Relaxed structures: HfN

Films of HfN with (001) faces were cut to different thicknesses. Each has the bulk's composition, and bare surfaces. The in-plane lattice was held at the bulk's, and all atoms relaxed.

The (001) surface of HfN (Fm-3m), 15.9 Å film, relaxed in PBE (VASP):
14
Lattice="3.2063 0 0 0 3.2063 0 0 0 26.6034" pbc="T T F"
N 0 0 6.439
Hf 1.603 1.603 6.622
Hf 0 0 8.793
N 1.603 1.603 8.756
Hf 1.603 1.603 11.02
N 0 0 11.059
Hf 0 0 13.302
N 1.603 1.603 13.302
N 0 0 15.544
Hf 1.603 1.603 15.583
Hf 0 0 17.81
N 1.603 1.603 17.848
Hf 1.603 1.603 19.982
N 0 0 20.164

The (001) surface of HfN (Fm-3m), 20.4 Å film, relaxed in PBE (VASP):
18
Lattice="3.2063 0 0 0 3.2063 0 0 0 31.1379" pbc="T T F"
N 0 0 6.446
Hf 1.603 1.603 6.629
Hf 0 0 8.806
N 1.603 1.603 8.754
Hf 1.603 1.603 11.019
N 0 0 11.072
Hf 0 0 13.313
N 1.603 1.603 13.29
N 0 0 15.569
Hf 1.603 1.603 15.569
Hf 0 0 17.824
N 1.603 1.603 17.847
N 0 0 20.066
Hf 1.603 1.603 20.119
Hf 0 0 22.332
N 1.603 1.603 22.384
Hf 1.603 1.603 24.509
N 0 0 24.692
